Relaxed structures: NbWMo2Se8

One point defect at a time was put into NbWMo2Se8: W-on-Se antisite (site 2 of 4); Se vacancy (site 3 of 4); Mo-on-Se antisite (site 4 of 4). The perfect cell has 24 atoms. Its lattice was held, and the atoms relaxed.

A neutral W-on-Se antisite (site 2 of 4) in NbWMo2Se8 (Imm2), 24-atom cell, relaxed in r2SCAN+rVV10:
24
Lattice="3.3484 0 -5.7949 3.3484 0 5.7949 -1.6742 -12.9941 -2.8974" pbc="T T T"
W 1.671 -12.849 -6.871
Se 1.671 -11.158 -4.993
Mo 1.676 -6.62 -4.718
Nb 0.009 -12.836 -4.034
Nb 3.335 -12.833 -4.035
Se 3.32 -8.275 -3.769
Se 3.305 -4.964 -3.714
Se 3.347 -1.553 -2.089
Se 0.002 -11.197 -2.04
Se 3.342 -11.195 -2.04
Mo 0.074 -6.692 -1.767
Mo 3.279 -6.693 -1.767
W 1.673 -12.867 -1.111
Se 5.025 -5.016 -0.851
Se 5.025 -8.313 -0.817
Se 1.676 -4.951 -0.842
W 1.676 -8.421 -0.599
Se 1.673 -11.103 0.728
Se 1.664 -1.512 0.839
Se 5.028 -1.511 0.837
Mo 1.677 -6.592 1.079
Se 3.381 -8.275 2.026
Se 3.396 -4.963 2.081
Se 3.345 -1.528 3.697

A neutral W-on-Se antisite (site 2 of 4) in NbWMo2Se8 (Imm2), 24-atom cell, relaxed in rVV10:
24
Lattice="3.3955 0 -5.8802 3.3955 0 5.8802 -1.6977 -13.0411 -2.9401" pbc="T T T"
W 1.694 -12.946 -6.953
Se 1.695 -11.222 -5.048
Mo 1.699 -6.595 -4.795
Nb 0.006 -12.935 -4.079
Nb 3.386 -12.932 -4.08
Se 3.366 -8.286 -3.825
Se 3.361 -4.911 -3.791
Se 0.005 -11.264 -2.057
Se 3.387 -11.261 -2.057
Se 3.395 -1.633 -2.102
Mo 0.077 -6.66 -1.805
Mo 3.323 -6.66 -1.804
W 1.698 -12.966 -1.101
Se 5.095 -4.952 -0.868
Se 1.7 -4.882 -0.867
Se 5.096 -8.315 -0.838
W 1.7 -8.403 -0.69
Se 1.697 -11.175 0.77
Se 1.689 -1.591 0.867
Se 5.099 -1.59 0.864
Mo 1.7 -6.587 1.062
Se 3.429 -8.285 2.055
Se 3.434 -4.91 2.089
Se 3.392 -1.616 3.773

A neutral Se vacancy (site 3 of 4) in NbWMo2Se8 (Imm2), 24-atom cell, relaxed in r2SCAN+rVV10:
23
Lattice="3.3484 0 -5.7949 3.3484 0 5.7949 -1.6742 -12.9941 -2.8974" pbc="T T T"
Se 1.674 -11.281 -4.843
Mo 1.675 -6.506 -4.833
Se 3.381 -8.132 -3.851
Se 3.339 -4.861 -3.874
W 3.349 0 -3.798
Se -0.002 -11.361 -1.906
Se 3.35 -11.363 -1.906
Mo 0.029 -6.497 -1.92
Mo 3.321 -6.497 -1.92
Se 3.347 -1.72 -1.947
Se 1.675 -8.123 -0.971
Se 5.023 -8.133 -1.007
Se 5.023 -4.863 -0.959
Nb 1.683 0.001 -1.017
Nb 5.012 -0.001 -1.017
Se 1.673 -11.296 0.95
Mo 1.675 -6.496 0.927
Se 1.671 -1.64 0.993
Se 5.025 -1.64 0.993
Se 3.317 -8.132 1.944
Se 3.359 -4.861 1.921
W 3.346 -0.002 1.983
Se 3.348 -1.707 3.848

A neutral Se vacancy (site 3 of 4) in NbWMo2Se8 (Imm2), 24-atom cell, relaxed in rVV10:
23
Lattice="3.3955 0 -5.8802 3.3955 0 5.8802 -1.6977 -13.0411 -2.9401" pbc="T T T"
Se 1.698 -11.308 -4.914
Mo 1.697 -6.523 -4.903
Se 3.426 -8.177 -3.907
Se 3.386 -4.848 -3.93
W 3.398 -0.004 -3.864
Se 3.395 -1.748 -1.976
Se 0.001 -11.379 -1.937
Se 3.395 -11.382 -1.937
Mo 0.032 -6.513 -1.945
Mo 3.362 -6.513 -1.945
Se 1.697 -8.174 -0.984
Se 5.093 -8.178 -1.02
Se 5.093 -4.85 -0.973
Nb 1.7 -0.004 -1.028
Nb 5.092 -0.005 -1.031
Mo 1.697 -6.512 0.937
Se 1.698 -11.312 0.965
Se 1.697 -1.678 1.004
Se 5.094 -1.676 1.004
Se 3.364 -8.177 1.973
Se 3.404 -4.848 1.95
W 3.394 -0.006 2.014
Se 3.397 -1.747 3.905

A neutral Mo-on-Se antisite (site 4 of 4) in NbWMo2Se8 (Imm2), 24-atom cell, relaxed in r2SCAN+rVV10:
24
Lattice="3.3484 0 -5.7949 3.3484 0 5.7949 -1.6742 -12.9941 -2.8974" pbc="T T T"
W 1.599 -12.933 -6.738
Mo 1.675 -6.464 -4.915
Se 1.618 -11.344 -4.784
Se 3.344 -8.12 -3.951
Se 3.373 -4.831 -3.957
Se 3.348 -11.243 -1.993
Mo -0.002 -6.473 -2.015
Mo 3.353 -6.472 -2.017
Se 3.364 -1.785 -1.956
Se -0.002 -11.318 -1.847
Se 1.677 -8.127 -1.059
Se 5.023 -4.832 -1.051
Se 5.023 -8.118 -1.045
Se 1.676 -4.837 -1.046
Nb 5.021 -0.024 -0.981
W 1.747 -12.933 -0.944
Nb 1.673 -0.1 -0.816
Mo 1.676 -6.491 0.873
Se 5.021 -1.673 0.949
Se 1.728 -11.342 1.011
Se 3.355 -8.119 1.848
Se 3.327 -4.831 1.84
Mo 1.673 -1.736 1.783
Se 3.33 -1.784 3.838

A neutral Mo-on-Se antisite (site 4 of 4) in NbWMo2Se8 (Imm2), 24-atom cell, relaxed in rVV10:
24
Lattice="3.3955 0 -5.8802 3.3955 0 5.8802 -1.6977 -13.0411 -2.9401" pbc="T T T"
W 1.617 -12.97 -6.83
Mo 1.701 -6.496 -4.99
Se 1.638 -11.356 -4.843
Se 3.394 -8.182 -4.012
Se 3.423 -4.832 -4.019
Mo 3.402 -6.503 -2.05
Se 3.392 -11.254 -2.026
Mo 0.001 -6.505 -2.047
Se 3.403 -1.812 -1.976
Se -0.004 -11.322 -1.864
Se 1.703 -8.188 -1.078
Se 5.095 -8.179 -1.063
Se 1.702 -4.838 -1.065
Se 5.096 -4.835 -1.068
Nb 5.09 -0.02 -1.001
W 1.771 -12.97 -0.95
Nb 1.694 -0.102 -0.813
Mo 1.702 -6.523 0.882
Se 1.751 -11.355 1.037
Se 5.089 -1.695 0.963
Mo 1.693 -1.732 1.775
Se 3.404 -8.18 1.872
Se 3.376 -4.833 1.864
Se 3.38 -1.811 3.903
